Relaxed structures: TaMnB4

In TaMnB4, one Mn atom in 8 was replaced by Cr, Co or Cu. All runs used one cell of 48 atoms, in which the atoms and the lattice relaxed.

TaMnB4 (P6/mmm), spin-polarized, relaxed in PBEsol:
{"group": "P6/mmm", "cell": {"a": 3.045, "c": 6.126}, "sites": [["B", "4h", "1/3", "2/3", 0.268], ["Mn", "1b", 0, 0, 0.5], ["Ta", "1a", 0, 0, 0]]}

Cr substituting for Mn in TaMnB4 (P6/mmm), 1 in 8, spin-polarized, relaxed in PBEsol:
{"group": "P6/mmm", "cell": {"a": 6.092, "c": 12.271}, "sites": [["B", "4h", "1/3", "2/3", 0.1165], ["B", "4h", "1/3", "2/3", 0.3842], ["B", "12o", 0.1665, 0.3331, 0.1166], ["B", "12o", 0.1666, 0.3333, 0.3841], ["Cr", "1a", 0, 0, 0], ["Mn", "1b", 0, 0, 0.5], ["Mn", "3f", 0, 0.5, 0], ["Mn", "3g", 0, 0.5, 0.5], ["Ta", "2e", 0, 0, 0.2507], ["Ta", "6i", 0, 0.5, 0.2505]]}

Co substituting for Mn in TaMnB4 (P6/mmm), 1 in 8, spin-polarized, relaxed in PBEsol:
{"group": "P6/mmm", "cell": {"a": 6.108, "c": 12.116}, "sites": [["B", "4h", "1/3", "2/3", 0.1138], ["B", "4h", "1/3", "2/3", 0.3831], ["B", "12o", 0.1665, 0.3329, 0.1131], ["B", "12o", 0.1666, 0.3332, 0.3832], ["Co", "1a", 0, 0, 0], ["Mn", "1b", 0, 0, 0.5], ["Mn", "3f", 0, 0.5, 0], ["Mn", "3g", 0, 0.5, 0.5], ["Ta", "2e", 0, 0, 0.2479], ["Ta", "6i", 0, 0.5, 0.2483]]}

Cu substituting for Mn in TaMnB4 (P6/mmm), 1 in 8, spin-polarized, relaxed in PBEsol:
48
Lattice="6.0933 0 0 -3.0466 5.2774 0 0 0 12.2854" pbc="T T T"
Ta 0 -0.001 0
B 1.535 0.888 1.624
B 4.559 0.888 1.625
B 0 1.777 1.618
B 3.047 1.763 1.65
B 0 3.523 1.65
B 3.047 3.513 1.638
B -1.516 4.395 1.633
B 1.516 4.395 1.635
Mn 3.047 0.001 3.069
Cu 0.008 0.102 3.069
Mn -1.527 2.648 3.069
Mn 1.527 2.648 3.069
B 1.535 0.888 4.514
B 4.559 0.888 4.513
B 0 1.777 4.519
B 3.047 1.763 4.488
B 0 3.523 4.488
B 3.047 3.513 4.5
B -1.516 4.395 4.504
B 1.516 4.395 4.503
Ta 0 -0.001 6.138
Ta 3.047 0.001 6.154
Ta -1.524 2.641 6.154
Ta 1.524 2.641 6.154
B 1.523 0.881 7.79
B 4.57 0.881 7.79
B 0 1.76 7.79
B 3.047 1.761 7.778
B 0 3.52 7.778
B 3.047 3.52 7.791
B -1.524 4.4 7.791
B 1.524 4.4 7.791
Mn 0 0.002 9.212
Mn 3.046 0.001 9.212
Mn -1.523 2.64 9.212
Mn 1.523 2.64 9.212
B 1.523 0.881 10.633
B 4.57 0.881 10.633
B 0 1.76 10.633
B 3.047 1.761 10.645
B 0 3.52 10.645
B 3.047 3.52 10.632
B -1.524 4.4 10.632
B 1.524 4.4 10.632
Ta 3.047 0.001 12.269
Ta -1.524 2.641 12.269
Ta 1.524 2.641 12.269
